Relaxed structures: Cs2NaVO4

Films of Cs2NaVO4 with (010) faces were cut to different thicknesses. Each has the bulk's composition, and bare surfaces. The in-plane lattice was held at the bulk's, and all atoms relaxed.

Cs2NaVO4 (P21/m), relaxed in HSE06:
{"group": "P2_1/m", "cell": {"a": 6.106, "b": 6.203, "c": 8.344, "beta": 93.26}, "sites": [["Cs", "2e", 0.1481, 0.25, 0.1813], ["Cs", "2e", 0.2989, 0.75, 0.5149], ["Na", "2e", 0.3725, 0.75, 0.0274], ["O", "2e", 0.0621, 0.75, 0.1822], ["O", "2e", 0.201, 0.25, 0.5562], ["O", "4f", 0.3368, 0.0278, 0.8354], ["V", "2e", 0.202, 0.25, 0.7597]]}

The (010) surface of Cs2NaVO4 (P21/m), 6.1 Å film, relaxed in r2SCAN:
16
Lattice="8.3316 0.0271 0 -0.3329 6.0397 0 0 0 18.8448" pbc="T T F"
O 1.004 3.757 7.099
Cs 6.5 5.025 7.512
Cs 3.799 1.752 7.744
O 3.449 4.775 8.09
Na 0.277 2.03 8.281
V 1.766 4.626 8.339
O 1.385 0.144 8.486
O 6.515 2.36 9.041
O 1.484 3.707 9.803
O 6.614 5.923 10.359
V 6.233 1.441 10.506
Na 7.722 4.037 10.564
O 4.549 1.292 10.755
Cs 4.199 4.315 11.101
Cs 1.499 1.042 11.333
O 6.994 2.31 11.746

The (010) surface of Cs2NaVO4 (P21/m), 6.1 Å film, relaxed in PBEsol:
16
Lattice="8.2184 0.0001 0 -0.348 6.0403 0 0 0 18.8448" pbc="T T F"
O 0.951 3.765 7.105
Cs 6.395 4.979 7.536
Cs 3.737 1.734 7.795
O 3.416 4.774 8.07
Na 0.247 2.014 8.263
V 1.736 4.619 8.342
O 1.373 0.138 8.512
O 6.383 2.351 9.039
O 1.487 3.69 9.806
O 6.498 5.903 10.332
V 6.135 1.421 10.503
Na 7.624 4.026 10.582
O 4.455 1.267 10.775
Cs 4.133 4.306 11.05
Cs 1.475 1.062 11.308
O 6.919 2.276 11.74

The (010) surface of Cs2NaVO4 (P21/m), 6.1 Å film, relaxed in HSE06:
16
Lattice="8.3464 0.0184 0 -0.3399 6.0889 0 0 0 18.8448" pbc="T T F"
O 0.97 3.822 7.134
Cs 6.501 5.037 7.518
Cs 3.812 1.757 7.732
O 3.426 4.8 8.073
Na 0.279 2.044 8.256
V 1.757 4.688 8.346
O 1.42 0.166 8.475
O 6.523 2.299 9.025
O 1.483 3.809 9.82
O 6.587 5.942 10.369
V 6.249 1.419 10.499
Na 7.728 4.063 10.589
O 4.58 1.308 10.772
Cs 4.194 4.351 11.113
Cs 1.505 1.071 11.327
O 7.036 2.285 11.711

The (010) surface of Cs2NaVO4 (P21/m), 9.2 Å film, relaxed in r2SCAN:
24
Lattice="8.3316 0.0271 0 -0.3329 6.0397 0 0 0 21.911" pbc="T T F"
O 1.04 3.852 6.733
Cs 3.85 1.865 7.568
O 3.465 4.895 7.83
O 1.386 0.321 8.028
V 1.75 4.779 7.95
Cs 6.529 5.116 7.954
Na 0.29 2.237 8.115
O 1.353 3.918 9.4
O 6.806 2.233 9.543
Cs 1.606 0.939 10.956
O 4.592 1.25 10.956
V 6.281 1.37 10.956
Na 8.008 3.905 10.956
Cs 3.92 4.247 10.956
O 6.623 5.824 10.956
O 6.806 2.233 12.368
O 1.353 3.918 12.511
Na 0.29 2.237 13.796
O 1.386 0.321 13.883
V 1.75 4.779 13.961
Cs 6.529 5.116 13.957
O 3.465 4.895 14.081
Cs 3.85 1.865 14.343
O 1.04 3.852 15.178

The (010) surface of Cs2NaVO4 (P21/m), 9.2 Å film, relaxed in PBEsol:
24
Lattice="8.2184 0.0001 0 -0.348 6.0403 0 0 0 21.911" pbc="T T F"
O 0.964 3.896 6.748
Cs 3.837 1.842 7.723
O 3.44 4.88 7.824
V 1.725 4.78 7.967
Cs 6.438 5.094 7.962
O 1.398 0.33 8.086
Na 0.28 2.236 8.1
O 1.348 3.9 9.411
O 6.68 2.195 9.539
Cs 1.541 0.917 10.956
O 4.467 1.226 10.956
V 6.16 1.337 10.956
Na 7.88 3.865 10.956
Cs 3.834 4.243 10.956
O 6.479 5.789 10.956
O 6.68 2.195 12.372
O 1.348 3.9 12.5
O 1.398 0.33 13.825
Na 0.28 2.236 13.811
V 1.725 4.78 13.944
Cs 6.438 5.094 13.949
O 3.44 4.88 14.087
Cs 3.837 1.842 14.189
O 0.964 3.896 15.163

The (010) surface of Cs2NaVO4 (P21/m), 12.3 Å film, relaxed in r2SCAN:
32
Lattice="8.3316 0.0271 0 -0.3329 6.0397 0 0 0 24.9772" pbc="T T F"
O 0.953 3.658 6.866
Cs 3.826 1.62 7.719
Cs 6.492 4.859 7.765
O 3.407 4.652 7.926
V 1.706 4.516 8.11
Na 0.263 1.961 8.162
O 1.345 0.046 8.278
O 6.612 2.046 9.245
O 1.385 3.574 9.539
V 6.248 1.214 10.715
O 6.573 5.663 10.686
O 4.557 1.118 10.899
Na 7.99 3.83 10.988
Cs 3.909 4.158 10.972
Cs 1.536 0.836 11.16
O 6.935 2.064 12.048
O 1.064 4.003 12.929
Cs 6.463 5.231 13.817
Cs 4.09 1.909 14.006
Na 0.008 2.237 13.989
O 3.442 4.949 14.078
O 1.425 0.404 14.291
V 1.751 4.853 14.262
O 6.614 2.493 15.438
O 1.387 4.021 15.733
O 6.653 6.021 16.699
Na 7.735 4.105 16.815
V 6.292 1.55 16.868
O 4.591 1.414 17.051
Cs 1.507 1.208 17.212
Cs 4.173 4.447 17.259
O 7.046 2.409 18.112

The (010) surface of Cs2NaVO4 (P21/m), 12.3 Å film, relaxed in PBEsol:
32
Lattice="8.2184 0.0001 0 -0.348 6.0403 0 0 0 24.9772" pbc="T T F"
O 0.895 3.664 6.894
Cs 3.765 1.59 7.823
Cs 6.382 4.815 7.798
O 3.373 4.637 7.937
V 1.676 4.491 8.144
Na 0.245 1.93 8.16
O 1.329 0.016 8.356
O 6.486 2.016 9.253
O 1.387 3.515 9.559
V 6.134 1.176 10.723
O 6.432 5.62 10.68
O 4.442 1.09 10.918
Na 7.859 3.785 10.976
Cs 3.819 4.149 11.002
Cs 1.489 0.82 11.177
O 6.835 2.01 12.059
O 1.036 4.03 12.919
Cs 6.381 5.221 13.801
Cs 4.051 1.892 13.975
Na 0.012 2.255 14.001
O 3.429 4.95 14.059
O 1.438 0.42 14.297
V 1.736 4.864 14.255
O 6.484 2.525 15.418
O 1.385 4.025 15.724
O 6.542 6.024 16.621
V 6.195 1.55 16.833
Na 7.625 4.111 16.817
O 4.497 1.403 17.04
Cs 1.489 1.226 17.18
Cs 4.105 4.45 17.154
O 6.976 2.376 18.083

The (010) surface of Cs2NaVO4 (P21/m), 12.3 Å film, relaxed in HSE06:
32
Lattice="8.3464 0.0184 0 -0.3399 6.0889 0 0 0 24.9772" pbc="T T F"
O 0.942 3.713 6.872
Cs 3.847 1.614 7.633
Cs 6.519 4.897 7.742
O 3.4 4.666 7.897
Na 0.285 1.985 8.149
V 1.71 4.571 8.092
O 1.395 0.061 8.234
O 6.615 1.945 9.181
O 1.376 3.67 9.532
V 6.269 1.176 10.675
O 6.551 5.671 10.672
O 4.592 1.123 10.899
Cs 3.918 4.182 10.949
Na 8.016 3.861 11.018
Cs 1.556 0.81 11.132
O 7.003 2.031 11.966
O 1.003 4.076 13.011
Cs 6.45 5.297 13.845
Cs 4.088 1.925 14.028
Na -0.009 2.246 13.96
O 3.414 4.984 14.078
O 1.455 0.436 14.305
V 1.738 4.931 14.302
O 6.631 2.437 15.445
O 1.392 4.162 15.796
O 6.611 6.046 16.743
Na 7.722 4.123 16.828
V 6.296 1.536 16.885
O 4.607 1.441 17.08
Cs 1.487 1.21 17.235
Cs 4.16 4.493 17.344
O 7.064 2.394 18.105

The (010) surface of Cs2NaVO4 (P21/m), 15.3 Å film, relaxed in r2SCAN:
40
Lattice="8.3316 0.0271 0 -0.3329 6.0397 0 0 0 28.0434" pbc="T T F"
O 0.964 3.83 6.783
Cs 3.858 1.791 7.697
O 3.431 4.823 7.845
Cs 6.516 5.039 7.82
V 1.723 4.701 8.014
Na 0.277 2.152 8.111
O 1.367 0.238 8.16
O 6.719 2.214 9.395
O 1.379 3.781 9.446
V 6.272 1.346 10.827
O 6.595 5.797 10.801
O 4.577 1.245 10.924
Na 7.968 3.914 10.931
Cs 3.913 4.273 10.936
Cs 1.542 1.002 11.054
O 6.877 2.19 12.209
O 1.184 4.041 12.65
O 1.488 0.454 14.022
Cs 4.227 1.898 14.022
Na 0.099 2.34 14.022
V 1.772 4.881 14.022
O 3.486 4.918 14.022
Cs 6.561 5.257 14.022
O 1.184 4.041 15.394
O 6.877 2.19 15.835
Cs 1.542 1.002 16.989
O 4.577 1.245 17.12
Na 7.968 3.914 17.112
Cs 3.913 4.273 17.107
V 6.272 1.346 17.217
O 6.595 5.797 17.243
O 6.719 2.214 18.649
O 1.379 3.781 18.598
O 1.367 0.238 19.883
Na 0.277 2.152 19.932
V 1.723 4.701 20.03
O 3.431 4.823 20.198
Cs 6.516 5.039 20.223
Cs 3.858 1.791 20.346
O 0.964 3.83 21.261

The (010) surface of Cs2NaVO4 (P21/m), 15.3 Å film, relaxed in PBEsol:
40
Lattice="8.2184 0.0001 0 -0.348 6.0403 0 0 0 28.0434" pbc="T T F"
O 0.89 3.838 6.821
Cs 3.803 1.754 7.83
Cs 6.404 4.993 7.841
O 3.393 4.801 7.854
Na 0.256 2.116 8.116
V 1.69 4.669 8.056
O 1.351 0.203 8.257
O 6.58 2.187 9.396
O 1.389 3.708 9.473
V 6.162 1.317 10.835
O 6.457 5.764 10.792
Na 7.845 3.889 10.928
O 4.466 1.226 10.958
Cs 3.833 4.268 10.966
Cs 1.5 0.997 11.08
O 6.792 2.145 12.216
O 1.162 4.115 12.647
O 1.534 0.521 14.022
Cs 4.209 1.918 14.022
Na 0.12 2.396 14.022
V 1.771 4.937 14.022
O 3.485 4.934 14.022
Cs 6.483 5.325 14.022
O 1.162 4.115 15.396
O 6.792 2.145 15.828
Cs 1.5 0.997 16.964
O 4.466 1.226 17.085
Na 7.845 3.889 17.115
Cs 3.833 4.268 17.077
V 6.162 1.317 17.209
O 6.457 5.764 17.251
O 6.58 2.187 18.647
O 1.389 3.708 18.571
O 1.351 0.203 19.786
Na 0.256 2.116 19.927
V 1.69 4.669 19.987
Cs 3.803 1.754 20.213
O 3.393 4.801 20.19
Cs 6.404 4.993 20.203
O 0.89 3.838 21.222

The (010) surface of Cs2NaVO4 (P21/m), 15.3 Å film, relaxed in HSE06:
40
Lattice="8.3464 0.0184 0 -0.3399 6.0889 0 0 0 28.0434" pbc="T T F"
O 0.933 3.87 6.774
Cs 3.843 1.777 7.597
O 3.405 4.836 7.786
Cs 6.525 5.067 7.778
V 1.711 4.739 7.98
O 1.389 0.231 8.115
Na 0.286 2.162 8.099
O 6.73 2.186 9.373
O 1.374 3.847 9.416
V 6.285 1.333 10.799
O 6.573 5.833 10.764
O 4.601 1.263 10.918
Na 7.975 3.934 10.919
Cs 3.905 4.31 10.908
Cs 1.546 0.983 11.03
O 6.921 2.155 12.167
O 1.162 4.139 12.659
O 1.542 0.483 14.022
Cs 4.26 1.909 14.022
Na 0.121 2.381 14.022
O 3.476 4.941 14.022
V 1.774 4.954 14.022
Cs 6.584 5.343 14.022
O 1.162 4.139 15.384
O 6.921 2.155 15.876
Cs 1.546 0.983 17.013
O 4.601 1.263 17.125
Na 7.975 3.934 17.124
Cs 3.905 4.31 17.135
V 6.285 1.333 17.244
O 6.573 5.833 17.279
O 1.374 3.847 18.627
O 6.73 2.186 18.671
O 1.389 0.231 19.929
Na 0.286 2.162 19.945
V 1.711 4.739 20.064
O 3.405 4.836 20.257
Cs 6.525 5.067 20.265
Cs 3.843 1.777 20.446
O 0.933 3.87 21.27
